Relaxed structures: BaTiO3

The amount of Ni in BaTiO3 was varied, by putting it in place of one Ti atom in cells of 30 and 20 atoms. In each cell the atoms and the lattice relaxed.

Ni substituting for Ti in BaTiO3 (Amm2), 16.7% Ni, relaxed in PBE (VASP):
30
Lattice="-3.9609 0.0285 5.8333 -3.9609 -0.0285 -5.8333 0 -8.6471 2.8739" pbc="T T T"
O -3.975 -5.784 -3.016
O -3.953 -0.018 -3.016
Ba -3.927 -2.844 -2.87
O -5.941 -1.413 -1.559
O -1.98 -1.358 -1.627
O -3.95 -2.892 -0.086
Ba -3.932 -5.823 0.033
Ti -5.941 -8.654 0.087
Ti -5.941 -2.872 0.145
Ti -1.98 -2.909 0.164
O -1.98 -7.341 1.234
O -5.941 -7.262 1.323
O -5.941 -4.274 1.366
O -1.98 -4.287 1.375
O -5.941 -1.464 1.353
O -1.98 -1.496 1.359
Ba -3.909 -8.641 2.841
Ba -0.051 -8.641 2.841
O -3.947 -5.755 2.817
O -3.969 0.01 2.817
Ni -5.941 0.009 2.883
Ti -5.941 -5.76 3.035
Ba -3.995 -2.815 2.964
Ti -1.98 -5.694 3.088
O -5.941 -7.183 4.243
O -1.98 -7.144 4.258
O -5.941 -4.378 4.273
O -1.98 -4.342 4.297
O -3.971 -2.863 5.748
Ba -3.99 -5.794 5.866

Ni substituting for Ti in BaTiO3 (Amm2), 25% Ni, relaxed in PBE (VASP):
{"group": "Fmm2", "cell": {"a": 7.902, "b": 11.515, "c": 11.637}, "sites": [["Ba", "8b", 0.25, 0.25, 0.4942], ["Ba", "8d", 0.2415, 0, 0.7522], ["Ni", "4a", 0, 0, 0], ["O", "8b", 0.25, 0.25, 0.2557], ["O", "8c", 0, 0.1162, 0.8886], ["O", "8c", 0, 0.1217, 0.3807], ["O", "8c", 0, 0.1255, 0.1316], ["O", "8c", 0, 0.1309, 0.6317], ["O", "8d", 0.2496, 0, 0.0065], ["Ti", "4a", 0, 0, 0.4881], ["Ti", "8c", 0, 0.2445, 0.2348]]}
